Relaxed structures from a DFT study of interstitial Ta in MoSe2 (P63/mmc)

They can include metastable forms and reference structures, such as a clean host or a free molecule. Learned potentials proposed many of the starting structures, and made any amorphous part.

A periodic cell (Mo38Se76Ta, atomic moments summing to 0.8 μB), relaxed in r2SCAN+rVV10:
115
Lattice="-11.5687 -8.5875 0 -13.2214 5.725 0 -6.6107 0 -13.0926" pbc="T T T"
Ta -28.468 -1.169 -12.284
Se -17.24 -8.05 -11.856
Se -18.183 -4.749 -11.463
Se -14.843 -4.62 -11.475
Se -26.295 -1.968 -11.475
Se -16.508 3.804 -11.467
Se -24.748 -4.797 -11.413
Se -21.491 -4.757 -11.406
Se -23.117 -1.881 -11.363
Se -19.824 -1.898 -11.407
Se -16.52 -1.865 -11.424
Se -13.182 -1.905 -11.366
Se -9.943 -1.929 -11.386
Se -21.495 0.926 -11.375
Se -18.181 0.949 -11.413
Se -8.438 0.941 -11.417
Se -24.761 0.967 -11.393
Se -14.859 0.95 -11.413
Se -11.586 0.953 -11.395
Se -19.933 3.668 -11.418
Mo -18.237 -6.692 -9.865
Mo -18.221 4.721 -9.866
Mo -26.416 -3.845 -9.778
Mo -19.818 -3.815 -9.765
Mo -16.53 -3.783 -9.783
Mo -18.165 -0.949 -9.751
Mo -16.522 1.915 -9.773
Mo -14.657 -6.559 -9.728
Mo -23.128 -3.815 -9.736
Mo -13.143 -3.809 -9.677
Mo -21.454 -0.965 -9.715
Mo -8.293 -0.974 -9.75
Mo -24.747 -0.893 -9.676
Mo -14.868 -0.946 -9.745
Mo -11.557 -0.932 -9.712
Mo -23.128 1.904 -9.709
Mo -19.836 1.864 -9.721
Mo -13.219 1.907 -9.738
Mo -9.958 1.927 -9.725
Se -16.466 -7.602 -8.311
Se -18.15 -4.814 -8.155
Se -16.551 3.853 -8.155
Se -21.464 -4.749 -8.079
Se -14.87 -4.701 -8.062
Se -26.38 -1.947 -8.06
Se -23.105 -1.916 -8.057
Se -19.791 -1.927 -8.079
Se -16.519 -1.907 -8.097
Se -13.213 -1.877 -8.058
Se -9.903 -1.898 -8.057
Se -18.145 0.954 -8.086
Se -14.886 0.968 -8.092
Se -11.577 0.974 -8.053
Se -8.239 0.974 -8.124
Se -19.802 3.829 -8.122
Se -13.219 3.816 -8.086
Se -11.532 -4.751 -8.012
Se -21.468 0.94 -8.047
Se -18.175 -6.689 -4.918
Se -14.883 -6.682 -4.919
Se -11.578 -6.681 -4.927
Se -23.146 -3.826 -4.928
Se -19.817 -3.838 -4.942
Se -16.524 -3.824 -4.914
Se -13.227 -3.813 -4.914
Se -9.923 -3.794 -4.937
Se -21.479 -0.953 -4.916
Se -18.154 -0.953 -4.938
Se -14.869 -0.956 -4.913
Se -11.575 -0.948 -4.91
Se -8.265 -0.948 -4.915
Se -4.956 -0.947 -4.917
Se -19.817 1.929 -4.941
Se -16.527 1.91 -4.914
Se -13.232 1.902 -4.913
Se -9.919 1.901 -4.918
Se -14.885 4.764 -4.918
Mo -13.231 -7.637 -3.264
Mo -21.478 -4.77 -3.273
Mo -18.178 -4.782 -3.26
Mo -14.873 -4.775 -3.254
Mo -11.562 -4.765 -3.269
Mo -8.257 -4.72 -3.295
Mo -23.158 -1.922 -3.269
Mo -19.784 -1.932 -3.297
Mo -16.518 -1.909 -3.258
Mo -13.221 -1.907 -3.25
Mo -9.919 -1.902 -3.257
Mo -6.605 -1.901 -3.26
Mo -14.879 0.949 -3.251
Mo -18.184 0.952 -3.266
Mo -11.574 0.957 -3.253
Mo -8.262 0.956 -3.254
Mo -4.96 0.953 -3.252
Mo -16.532 3.816 -3.253
Mo -13.23 3.81 -3.261
Se -21.438 -0.931 -1.684
Se -14.877 -6.682 -1.595
Se -11.582 -6.666 -1.621
Se -23.131 -3.837 -1.622
Se -19.825 -3.817 -1.608
Se -16.527 -3.821 -1.597
Se -13.217 -3.821 -1.597
Se -9.909 -3.813 -1.606
Se -6.611 -3.805 -1.61
Se -18.169 -0.961 -1.61
Se -14.874 -0.959 -1.588
Se -11.569 -0.951 -1.591
Se -8.263 -0.952 -1.595
Se -4.96 -0.953 -1.59
Se -16.536 1.904 -1.594
Se -13.23 1.906 -1.592
Se -9.917 1.915 -1.599
Se -6.613 1.906 -1.591
Se -14.88 4.768 -1.594

A periodic cell (Mo38Se76Ta, charge -1), relaxed in r2SCAN+rVV10:
115
Lattice="-11.5687 -8.5875 0 -13.2214 5.725 0 -6.6107 0 -13.0926" pbc="T T T"
Se -16.706 -7.76 -11.76
Se -22.94 -2.048 -11.771
Se -14.9 -4.605 -11.706
Se -24.79 1.112 -11.686
Se -21.477 -4.819 -11.589
Se -18.195 -4.807 -11.616
Se -19.738 -1.957 -11.639
Se -16.528 -1.881 -11.61
Se -9.91 -1.901 -11.612
Se -13.228 -1.844 -11.624
Se -21.464 0.918 -11.6
Se -18.185 0.949 -11.604
Se -11.585 0.948 -11.595
Se -8.346 0.914 -11.629
Se -14.884 0.966 -11.592
Se -19.848 3.78 -11.589
Se -24.832 -4.745 -11.526
Se -16.486 3.845 -11.528
Se -26.426 -1.792 -11.255
Mo -15.316 -6.507 -10.167
Mo -24.299 -0.796 -10.166
Mo -18.277 -6.757 -9.986
Mo -19.809 -3.835 -9.952
Mo -16.535 -3.795 -9.979
Mo -13.246 -3.697 -9.955
Mo -21.373 -1.054 -9.985
Mo -23.14 1.93 -9.974
Mo -23.105 -3.833 -9.937
Mo -18.165 -0.963 -9.94
Mo -11.574 -0.959 -9.936
Mo -8.282 -0.959 -9.938
Mo -14.874 -0.946 -9.937
Mo -19.835 1.885 -9.937
Mo -16.558 1.885 -9.934
Mo -13.211 1.887 -9.926
Mo -9.931 1.871 -9.928
Mo -18.215 4.753 -9.937
Mo -26.444 -3.876 -9.763
Ta -26.417 -0.913 -8.819
Se -16.59 -7.621 -8.318
Se -21.457 -4.79 -8.281
Se -18.179 -4.819 -8.322
Se -14.886 -4.717 -8.264
Se -11.574 -4.7 -8.269
Se -19.779 -1.952 -8.27
Se -23.06 -1.906 -8.305
Se -16.528 -1.916 -8.284
Se -13.228 -1.867 -8.256
Se -9.909 -1.925 -8.278
Se -21.482 0.899 -8.321
Se -18.199 0.928 -8.267
Se -14.89 0.946 -8.27
Se -11.569 0.926 -8.26
Se -8.295 0.927 -8.26
Se -16.629 3.726 -8.251
Se -19.858 3.794 -8.275
Se -13.127 3.733 -8.245
Se -26.469 -2.692 -7.322
Se -18.167 -6.686 -4.979
Se -19.834 -3.816 -4.984
Se -16.521 -3.818 -4.985
Se -13.22 -3.82 -4.981
Se -9.917 -3.824 -4.988
Se -21.495 -0.962 -4.972
Se -8.253 -0.953 -4.986
Se -18.176 -0.948 -4.978
Se -14.874 -0.939 -4.971
Se -11.567 -0.947 -4.985
Se -19.826 1.909 -4.972
Se -9.917 1.915 -4.974
Se -14.862 -6.697 -4.942
Se -11.573 -6.702 -4.938
Se -23.154 -3.827 -4.936
Se -4.933 -0.967 -4.941
Se -16.525 1.917 -4.933
Se -13.218 1.919 -4.934
Se -14.866 4.673 -4.778
Mo -13.219 -7.649 -3.257
Mo -21.472 -4.768 -3.306
Mo -18.176 -4.769 -3.328
Mo -14.872 -4.769 -3.313
Mo -11.567 -4.769 -3.315
Mo -8.265 -4.771 -3.321
Mo -23.131 -1.914 -3.286
Mo -19.828 -1.908 -3.322
Mo -16.525 -1.911 -3.319
Mo -13.216 -1.908 -3.325
Mo -9.913 -1.909 -3.332
Mo -6.613 -1.906 -3.309
Mo -18.179 0.945 -3.3
Mo -11.559 0.948 -3.305
Mo -14.869 0.952 -3.286
Mo -8.259 0.957 -3.324
Mo -4.957 0.952 -3.297
Mo -16.551 3.785 -3.214
Mo -13.184 3.783 -3.212
Se -19.815 -3.808 -1.658
Se -16.531 -3.822 -1.666
Se -13.22 -3.811 -1.661
Se -9.917 -3.809 -1.667
Se -6.62 -3.819 -1.66
Se -18.18 -0.969 -1.651
Se -14.866 -0.971 -1.657
Se -11.558 -0.967 -1.665
Se -8.273 -0.949 -1.666
Se -9.901 1.906 -1.653
Se -6.617 1.919 -1.658
Se -14.884 -6.668 -1.635
Se -11.561 -6.664 -1.634
Se -23.089 -3.816 -1.611
Se -21.47 -0.948 -1.649
Se -4.994 -0.942 -1.614
Se -16.534 1.863 -1.605
Se -13.201 1.861 -1.603
Se -14.869 4.754 -1.568

A periodic cell (Mo38Se76Ta, charge -3), relaxed in r2SCAN+rVV10:
115
Lattice="-11.5687 -8.5875 0 -13.2214 5.725 0 -6.6107 0 -13.0926" pbc="T T T"
Se -16.75 -7.771 -11.841
Se -14.895 -4.628 -11.751
Se -22.86 -2.061 -11.849
Se -24.769 -4.768 -11.676
Se -19.699 -1.955 -11.652
Se -8.357 0.89 -11.652
Se -24.776 1.084 -11.719
Se -16.529 3.815 -11.685
Se -21.436 -4.835 -11.625
Se -18.176 -4.805 -11.649
Se -16.497 -1.876 -11.624
Se -13.218 -1.854 -11.627
Se -9.925 -1.905 -11.621
Se -26.399 -1.751 -11.56
Se -21.465 0.908 -11.619
Se -18.175 0.936 -11.629
Se -11.582 0.943 -11.607
Se -14.861 0.967 -11.616
Se -19.877 3.757 -11.632
Mo -15.27 -6.594 -10.266
Mo -24.295 -0.885 -10.256
Mo -26.433 -3.796 -10.082
Mo -18.273 -6.762 -10.038
Mo -23.087 -3.825 -10.024
Mo -19.787 -3.843 -9.978
Mo -16.515 -3.807 -10.012
Mo -13.244 -3.747 -9.989
Mo -21.355 -1.068 -10.018
Mo -18.132 -0.961 -9.952
Mo -8.288 -0.978 -9.958
Mo -23.145 1.917 -9.994
Mo -19.824 1.873 -9.967
Mo -16.537 1.917 -9.996
Mo -13.209 1.939 -9.97
Mo -9.927 1.867 -9.95
Mo -18.21 4.755 -10.033
Mo -11.575 -0.957 -9.939
Mo -14.855 -0.938 -9.95
Ta -26.407 -1.124 -8.91
Se -16.572 -7.64 -8.408
Se -18.158 -4.836 -8.352
Se -14.871 -4.829 -8.362
Se -11.59 -4.816 -8.364
Se -24.814 -4.674 -8.363
Se -23.059 -1.925 -8.367
Se -16.504 3.868 -8.386
Se -21.475 -4.781 -8.328
Se -19.759 -1.954 -8.293
Se -16.495 -1.935 -8.299
Se -13.226 -1.899 -8.278
Se -9.919 -1.945 -8.287
Se -21.478 0.886 -8.347
Se -8.281 0.92 -8.292
Se -18.157 0.964 -8.3
Se -14.877 0.998 -8.313
Se -11.591 0.966 -8.283
Se -19.816 3.794 -8.326
Se -26.782 -2.309 -6.981
Se -18.159 -6.683 -4.989
Se -23.16 -3.822 -4.951
Se -19.833 -3.816 -5.007
Se -16.514 -3.821 -4.989
Se -13.23 -3.829 -4.978
Se -9.929 -3.829 -5.009
Se -21.508 -0.96 -4.994
Se -8.252 -0.951 -5.013
Se -18.178 -0.944 -5.009
Se -14.873 -0.937 -4.993
Se -11.572 -0.948 -5.013
Se -4.926 -0.947 -4.953
Se -19.828 1.916 -5.004
Se -16.522 1.932 -4.963
Se -13.219 1.93 -4.96
Se -9.92 1.919 -5
Se -14.877 -6.665 -4.882
Se -11.589 -6.702 -4.924
Se -14.843 4.686 -4.784
Mo -9.914 -1.905 -3.358
Mo -21.473 -4.766 -3.327
Mo -18.182 -4.763 -3.339
Mo -11.567 -4.764 -3.312
Mo -8.266 -4.764 -3.346
Mo -14.882 -4.749 -3.275
Mo -23.135 -1.909 -3.291
Mo -19.83 -1.902 -3.349
Mo -16.531 -1.901 -3.34
Mo -13.214 -1.903 -3.339
Mo -6.615 -1.904 -3.332
Mo -11.563 0.947 -3.332
Mo -18.18 0.953 -3.333
Mo -14.87 0.957 -3.313
Mo -8.264 0.957 -3.347
Mo -4.967 0.96 -3.278
Mo -13.223 -7.64 -3.224
Mo -16.545 3.79 -3.232
Mo -13.18 3.778 -3.216
Se -19.823 -3.798 -1.678
Se -16.554 -3.798 -1.665
Se -13.21 -3.793 -1.653
Se -9.908 -3.798 -1.683
Se -6.619 -3.816 -1.687
Se -18.186 -0.956 -1.681
Se -14.868 -0.96 -1.682
Se -11.554 -0.961 -1.687
Se -21.465 -0.94 -1.671
Se -8.276 -0.948 -1.69
Se -9.907 1.904 -1.68
Se -6.64 1.923 -1.665
Se -14.899 -6.659 -1.602
Se -11.551 -6.653 -1.622
Se -23.084 -3.815 -1.623
Se -4.997 -0.953 -1.624
Se -16.537 1.865 -1.629
Se -13.203 1.851 -1.62
Se -14.868 4.74 -1.568

A periodic cell (Mo38Se76Ta, charge +5), relaxed in r2SCAN+rVV10:
115
Lattice="-11.5687 -8.5875 0 -13.2214 5.725 0 -6.6107 0 -13.0926" pbc="T T T"
Ta -6.614 0.008 -13.046
Se -16.41 -7.569 -11.572
Se -8.381 1.022 -11.573
Se -19.83 3.689 -11.571
Se -24.795 -4.762 -11.486
Se -21.523 -4.721 -11.5
Se -18.178 -4.712 -11.523
Se -14.835 -4.721 -11.501
Se -26.385 -1.898 -11.5
Se -23.137 -1.905 -11.482
Se -19.836 -1.912 -11.486
Se -16.514 -1.906 -11.485
Se -13.228 -1.892 -11.485
Se -9.966 -1.932 -11.523
Se -21.506 0.902 -11.499
Se -18.159 0.898 -11.498
Se -14.883 0.946 -11.483
Se -24.784 0.956 -11.487
Se -11.632 0.969 -11.5
Se -16.481 3.787 -11.521
Mo -18.178 -6.663 -9.933
Mo -14.827 -6.65 -9.861
Mo -8.277 -0.959 -9.931
Mo -19.832 1.859 -9.859
Mo -9.964 1.938 -9.862
Mo -18.165 4.764 -9.926
Mo -26.448 -3.803 -9.839
Mo -23.152 -3.805 -9.821
Mo -19.841 -3.824 -9.839
Mo -16.515 -3.821 -9.84
Mo -13.205 -3.8 -9.827
Mo -21.487 -0.967 -9.819
Mo -18.176 -0.974 -9.823
Mo -14.875 -0.951 -9.816
Mo -24.777 -0.946 -9.822
Mo -11.57 -0.936 -9.84
Mo -23.127 1.908 -9.84
Mo -16.539 1.904 -9.836
Mo -13.243 1.92 -9.823
Se -16.536 -7.636 -8.261
Se -8.255 0.951 -8.263
Se -19.833 3.83 -8.259
Se -21.496 -4.776 -8.171
Se -18.178 -4.813 -8.21
Se -14.86 -4.772 -8.174
Se -11.552 -4.756 -8.163
Se -26.445 -1.894 -8.17
Se -19.829 -1.929 -8.161
Se -16.523 -1.925 -8.16
Se -13.207 -1.894 -8.162
Se -9.881 -1.882 -8.21
Se -18.191 0.946 -8.171
Se -21.474 0.953 -8.17
Se -14.892 0.963 -8.159
Se -11.572 0.971 -8.172
Se -16.564 3.839 -8.204
Se -13.243 3.829 -8.16
Se -23.139 -1.906 -8.149
Se -18.161 -6.691 -4.931
Se -14.842 -6.7 -4.894
Se -19.831 -3.835 -4.92
Se -16.513 -3.827 -4.935
Se -13.21 -3.811 -4.923
Se -9.929 -3.817 -4.923
Se -21.515 -0.978 -4.891
Se -18.193 -0.968 -4.932
Se -8.262 -0.957 -4.941
Se -4.955 -0.969 -4.922
Se -14.878 -0.942 -4.935
Se -11.57 -0.938 -4.933
Se -19.848 1.896 -4.929
Se -16.542 1.911 -4.92
Se -13.224 1.941 -4.897
Se -9.905 1.915 -4.923
Se -11.569 -6.691 -4.843
Se -23.144 -3.815 -4.844
Se -14.869 4.773 -4.844
Mo -18.162 -4.783 -3.268
Mo -14.863 -4.767 -3.259
Mo -8.275 -4.771 -3.255
Mo -19.832 -1.926 -3.256
Mo -16.527 -1.913 -3.278
Mo -13.225 -1.892 -3.271
Mo -9.915 -1.897 -3.272
Mo -6.622 -1.916 -3.269
Mo -18.195 0.938 -3.266
Mo -8.251 0.943 -3.27
Mo -4.954 0.94 -3.256
Mo -14.886 0.958 -3.259
Mo -11.561 0.961 -3.259
Mo -13.237 -7.627 -3.179
Mo -21.448 -4.796 -3.234
Mo -11.569 -4.73 -3.235
Mo -23.123 -1.904 -3.179
Mo -16.565 3.791 -3.233
Mo -13.223 3.795 -3.185
Se -14.917 -6.653 -1.578
Se -19.78 -3.831 -1.596
Se -16.519 -3.81 -1.611
Se -13.241 -3.767 -1.598
Se -9.898 -3.771 -1.596
Se -6.617 -3.82 -1.606
Se -18.174 -0.97 -1.61
Se -14.886 -0.956 -1.612
Se -8.265 -0.957 -1.61
Se -5.007 -0.965 -1.594
Se -21.44 -0.935 -1.577
Se -11.567 -0.949 -1.609
Se -16.561 1.863 -1.595
Se -13.224 1.855 -1.579
Se -9.886 1.865 -1.596
Se -6.607 1.899 -1.606
Se -11.569 -6.579 -1.524
Se -23.058 -3.871 -1.525
Se -14.957 4.716 -1.524

A periodic cell (Mo38Se76Ta, charge -2, atomic moments summing to 2.4 μB), relaxed in r2SCAN+rVV10:
115
Lattice="-11.5687 -8.5875 0 -13.2214 5.725 0 -6.6107 0 -13.0926" pbc="T T T"
Se -16.516 -7.625 -11.576
Se -24.753 -4.771 -11.601
Se -21.462 -4.761 -11.58
Se -18.167 -4.758 -11.577
Se -14.863 -4.76 -11.576
Se -26.413 -1.887 -11.614
Se -23.128 -1.906 -11.585
Se -19.819 -1.904 -11.579
Se -16.519 -1.912 -11.574
Se -13.216 -1.91 -11.588
Se -9.925 -1.912 -11.598
Se -21.487 0.946 -11.597
Se -18.169 0.932 -11.608
Se -14.848 0.942 -11.594
Se -24.782 0.957 -11.578
Se -11.553 0.963 -11.581
Se -8.267 0.976 -11.607
Se -19.804 3.83 -11.558
Se -16.513 3.821 -11.576
Mo -26.38 -3.779 -9.963
Mo -8.304 -0.917 -9.958
Mo -19.819 1.856 -9.957
Mo -16.52 1.859 -9.96
Mo -18.211 -6.679 -9.945
Mo -14.818 -6.684 -9.946
Mo -23.112 -3.813 -9.927
Mo -19.821 -3.803 -9.918
Mo -16.515 -3.812 -9.91
Mo -13.206 -3.805 -9.921
Mo -24.778 -0.952 -9.922
Mo -21.482 -0.958 -9.927
Mo -18.169 -0.951 -9.918
Mo -14.856 -0.962 -9.925
Mo -11.574 -0.952 -9.93
Mo -23.13 1.909 -9.924
Mo -13.206 1.914 -9.927
Mo -9.9 1.917 -9.921
Mo -18.146 4.793 -9.935
Se -21.468 -4.765 -8.256
Se -18.179 -4.766 -8.265
Se -14.846 -4.769 -8.269
Se -11.554 -4.768 -8.26
Se -26.42 -1.911 -8.254
Se -23.127 -1.907 -8.26
Se -19.822 -1.897 -8.255
Se -16.515 -1.903 -8.253
Se -13.211 -1.903 -8.253
Se -9.934 -1.898 -8.275
Se -21.482 0.936 -8.272
Se -14.855 0.94 -8.274
Se -18.167 0.958 -8.26
Se -11.558 0.961 -8.264
Se -8.26 0.954 -8.253
Se -13.185 3.828 -8.275
Se -16.513 -7.514 -8.192
Se -20.059 3.702 -8.175
Se -16.313 3.723 -8.211
Ta -18.186 4.658 -7.051
Se -23.159 -3.827 -4.956
Se -19.836 -3.823 -4.953
Se -13.24 -3.827 -4.952
Se -11.569 -0.958 -4.954
Se -21.501 -0.948 -4.955
Se -14.889 -0.946 -4.955
Se -18.165 -6.702 -4.892
Se -14.914 -6.7 -4.889
Se -11.604 -6.694 -4.938
Se -16.54 -3.83 -4.938
Se -9.92 -3.815 -4.945
Se -8.237 -0.964 -4.899
Se -18.192 -0.932 -4.942
Se -19.834 1.948 -4.899
Se -16.549 1.95 -4.898
Se -13.241 1.912 -4.942
Se -9.907 1.894 -4.938
Se -14.922 4.759 -4.896
Se -4.967 -0.918 -4.654
Mo -21.496 -4.768 -3.294
Mo -18.202 -4.77 -3.265
Mo -14.877 -4.769 -3.265
Mo -11.581 -4.771 -3.29
Mo -8.273 -4.776 -3.274
Mo -23.15 -1.918 -3.295
Mo -19.848 -1.908 -3.297
Mo -16.536 -1.907 -3.292
Mo -13.232 -1.911 -3.301
Mo -9.928 -1.905 -3.271
Mo -14.89 0.95 -3.272
Mo -11.581 0.949 -3.291
Mo -13.23 3.822 -3.268
Mo -13.242 -7.641 -3.241
Mo -8.266 0.948 -3.243
Mo -18.191 0.963 -3.249
Mo -6.688 -1.941 -3.148
Mo -4.972 1.044 -3.134
Mo -16.472 3.784 -3.143
Se -11.561 -6.674 -1.623
Se -6.639 -3.873 -1.557
Se -23.136 -3.817 -1.627
Se -19.858 -3.803 -1.627
Se -16.539 -3.803 -1.623
Se -13.22 -3.803 -1.629
Se -9.935 -3.824 -1.625
Se -21.503 -0.969 -1.632
Se -18.193 -0.973 -1.628
Se -14.879 -0.969 -1.633
Se -11.594 -0.956 -1.632
Se -8.332 -0.942 -1.551
Se -16.524 1.852 -1.556
Se -13.225 1.9 -1.623
Se -9.946 1.919 -1.625
Se -14.84 -6.632 -1.545
Se -4.972 -0.951 -1.518
Se -6.672 1.955 -1.544
Se -14.828 4.782 -1.546

A periodic cell (Mo38Se76Ta, charge +2, atomic moments summing to 2.4 μB), relaxed in r2SCAN+rVV10:
115
Lattice="-11.5687 -8.5875 0 -13.2214 5.725 0 -6.6107 0 -13.0926" pbc="T T T"
Se -24.801 -4.777 -11.458
Se -21.493 -4.774 -11.455
Se -14.861 -4.772 -11.454
Se -26.43 -1.917 -11.454
Se -23.136 -1.921 -11.467
Se -19.83 -1.934 -11.458
Se -16.522 -1.933 -11.46
Se -13.212 -1.91 -11.461
Se -24.778 0.949 -11.459
Se -21.487 0.929 -11.456
Se -18.176 0.925 -11.455
Se -14.886 0.944 -11.46
Se -11.584 0.948 -11.454
Se -16.52 -7.643 -11.358
Se -18.177 -4.795 -11.436
Se -9.906 -1.913 -11.437
Se -8.269 0.945 -11.358
Se -19.83 3.8 -11.363
Se -16.536 3.808 -11.437
Mo -14.838 -6.67 -9.78
Mo -26.448 -3.825 -9.788
Mo -23.142 -3.823 -9.801
Mo -19.832 -3.836 -9.788
Mo -16.522 -3.834 -9.788
Mo -13.213 -3.819 -9.801
Mo -24.781 -0.965 -9.802
Mo -21.487 -0.974 -9.802
Mo -18.175 -0.979 -9.801
Mo -14.874 -0.967 -9.804
Mo -11.567 -0.961 -9.789
Mo -23.131 1.899 -9.79
Mo -19.831 1.856 -9.784
Mo -16.534 1.894 -9.789
Mo -13.234 1.898 -9.8
Mo -9.952 1.915 -9.782
Mo -18.179 -6.658 -9.715
Mo -8.291 -0.984 -9.717
Mo -18.151 4.741 -9.717
Se -16.496 -7.629 -8.092
Se -21.5 -4.771 -8.129
Se -14.853 -4.766 -8.129
Se -11.565 -4.782 -8.141
Se -18.176 -4.749 -8.098
Se -26.421 -1.913 -8.128
Se -23.136 -1.92 -8.139
Se -19.832 -1.922 -8.14
Se -16.519 -1.92 -8.139
Se -13.224 -1.914 -8.14
Se -9.946 -1.935 -8.1
Se -21.487 0.923 -8.13
Se -18.176 0.918 -8.129
Se -14.877 0.935 -8.14
Se -11.589 0.951 -8.129
Se -8.292 0.958 -8.092
Se -19.831 3.769 -8.092
Se -16.498 3.784 -8.1
Se -13.22 3.806 -8.139
Se -18.18 -6.669 -4.953
Se -14.902 -6.646 -4.993
Se -11.569 -6.631 -5.001
Se -23.108 -3.821 -5.001
Se -19.811 -3.813 -4.964
Se -16.523 -3.797 -4.953
Se -13.224 -3.78 -4.964
Se -9.914 -3.786 -4.963
Se -21.455 -0.927 -4.992
Se -18.176 -0.948 -4.953
Se -14.882 -0.943 -4.954
Se -11.569 -0.94 -4.953
Se -8.265 -0.942 -4.953
Se -4.98 -0.95 -4.965
Se -19.835 1.919 -4.952
Se -16.547 1.904 -4.964
Se -13.224 1.886 -4.995
Se -9.901 1.908 -4.964
Se -14.904 4.767 -5.001
Mo -13.249 -7.603 -3.376
Mo -23.11 -1.879 -3.375
Mo -13.222 3.795 -3.378
Mo -21.448 -4.778 -3.31
Mo -18.167 -4.76 -3.293
Mo -14.867 -4.756 -3.304
Mo -8.27 -4.761 -3.303
Mo -11.57 -4.718 -3.309
Mo -19.834 -1.902 -3.304
Mo -16.527 -1.896 -3.289
Mo -13.226 -1.884 -3.292
Mo -9.914 -1.888 -3.291
Mo -6.62 -1.897 -3.291
Mo -18.188 0.956 -3.291
Mo -14.878 0.972 -3.305
Mo -11.568 0.974 -3.305
Mo -8.259 0.961 -3.291
Mo -4.952 0.963 -3.305
Mo -16.563 3.807 -3.312
Se -14.864 -6.671 -1.656
Se -11.57 -6.663 -1.729
Se -23.132 -3.807 -1.735
Se -21.494 -0.95 -1.656
Se -13.223 1.932 -1.657
Se -14.88 4.78 -1.735
Se -19.816 -3.81 -1.638
Se -16.514 -3.807 -1.633
Se -13.225 -3.787 -1.637
Se -9.914 -3.792 -1.637
Se -6.622 -3.812 -1.634
Se -18.188 -0.952 -1.632
Se -14.879 -0.929 -1.633
Se -11.57 -0.928 -1.634
Se -8.265 -0.942 -1.626
Se -4.971 -0.946 -1.639
Se -16.54 1.909 -1.639
Se -9.908 1.912 -1.638
Se -6.599 1.915 -1.635
Ta 0 0 0

A periodic cell (Mo38Se76Ta, charge +4, atomic moments summing to 0.8 μB), relaxed in r2SCAN+rVV10:
115
Lattice="-11.5687 -8.5875 0 -13.2214 5.725 0 -6.6107 0 -13.0926" pbc="T T T"
Ta -6.614 -0.001 -13.087
Se -16.43 -7.658 -11.478
Se -24.796 -4.775 -11.463
Se -14.841 -4.755 -11.477
Se -21.509 -4.746 -11.483
Se -18.166 -4.749 -11.491
Se -26.398 -1.918 -11.464
Se -23.134 -1.919 -11.468
Se -19.827 -1.928 -11.47
Se -16.511 -1.923 -11.467
Se -13.219 -1.909 -11.471
Se -9.937 -1.94 -11.493
Se -24.778 0.941 -11.471
Se -21.489 0.906 -11.478
Se -18.156 0.902 -11.465
Se -14.881 0.938 -11.461
Se -11.614 0.953 -11.482
Se -8.34 0.993 -11.52
Se -19.768 3.734 -11.483
Se -16.487 3.782 -11.465
Mo -18.168 -6.681 -9.869
Mo -8.263 -0.975 -9.871
Mo -14.829 -6.665 -9.817
Mo -26.438 -3.823 -9.796
Mo -23.142 -3.821 -9.807
Mo -19.832 -3.84 -9.819
Mo -16.51 -3.836 -9.816
Mo -13.202 -3.817 -9.812
Mo -24.773 -0.961 -9.803
Mo -21.481 -0.979 -9.807
Mo -18.17 -0.987 -9.805
Mo -14.867 -0.967 -9.801
Mo -11.56 -0.953 -9.821
Mo -23.12 1.894 -9.819
Mo -19.83 1.851 -9.82
Mo -16.527 1.889 -9.796
Mo -13.232 1.903 -9.804
Mo -9.952 1.92 -9.836
Mo -18.135 4.734 -9.8
Se -16.519 -7.635 -8.184
Se -21.489 -4.787 -8.154
Se -18.172 -4.812 -8.175
Se -9.886 -1.905 -8.179
Se -8.259 0.942 -8.216
Se -11.566 0.952 -8.154
Se -19.836 3.797 -8.185
Se -14.851 -4.774 -8.149
Se -11.55 -4.77 -8.148
Se -26.43 -1.904 -8.139
Se -23.13 -1.92 -8.138
Se -19.827 -1.94 -8.148
Se -16.516 -1.935 -8.144
Se -13.201 -1.911 -8.149
Se -21.477 0.931 -8.149
Se -18.186 0.923 -8.143
Se -14.873 0.938 -8.137
Se -16.516 3.799 -8.13
Se -13.219 3.809 -8.138
Se -18.181 -6.672 -4.953
Se -14.884 -6.662 -4.962
Se -16.527 -3.801 -4.955
Se -4.97 -0.959 -4.952
Se -8.271 -0.942 -4.953
Se -11.565 -6.66 -4.908
Se -23.141 -3.805 -4.877
Se -19.835 -3.816 -4.937
Se -13.214 -3.787 -4.949
Se -9.924 -3.794 -4.943
Se -21.514 -0.958 -4.915
Se -18.199 -0.953 -4.943
Se -14.884 -0.928 -4.948
Se -11.574 -0.923 -4.943
Se -19.851 1.908 -4.944
Se -16.549 1.911 -4.943
Se -13.229 1.948 -4.917
Se -9.912 1.925 -4.937
Se -14.882 4.772 -4.908
Mo -13.265 -7.598 -3.292
Mo -21.449 -4.782 -3.256
Mo -18.168 -4.766 -3.287
Mo -14.874 -4.752 -3.296
Mo -8.28 -4.757 -3.273
Mo -11.57 -4.715 -3.272
Mo -19.84 -1.91 -3.271
Mo -16.534 -1.896 -3.29
Mo -13.23 -1.877 -3.287
Mo -9.92 -1.884 -3.284
Mo -6.628 -1.902 -3.289
Mo -18.198 0.953 -3.28
Mo -14.891 0.972 -3.276
Mo -11.568 0.977 -3.272
Mo -8.259 0.958 -3.284
Mo -4.962 0.96 -3.295
Mo -16.571 3.801 -3.274
Mo -23.137 -1.888 -3.223
Mo -13.232 3.818 -3.225
Se -14.913 -6.645 -1.628
Se -11.63 -6.6 -1.609
Se -23.064 -3.852 -1.572
Se -19.787 -3.816 -1.61
Se -16.519 -3.801 -1.631
Se -13.244 -3.766 -1.627
Se -9.911 -3.769 -1.614
Se -6.623 -3.804 -1.621
Se -18.182 -0.954 -1.621
Se -21.464 -0.924 -1.6
Se -14.889 -0.94 -1.624
Se -11.573 -0.935 -1.621
Se -8.267 -0.944 -1.624
Se -5.002 -0.946 -1.627
Se -16.559 1.892 -1.615
Se -13.234 1.887 -1.601
Se -9.892 1.884 -1.609
Se -6.605 1.912 -1.628
Se -14.969 4.795 -1.615
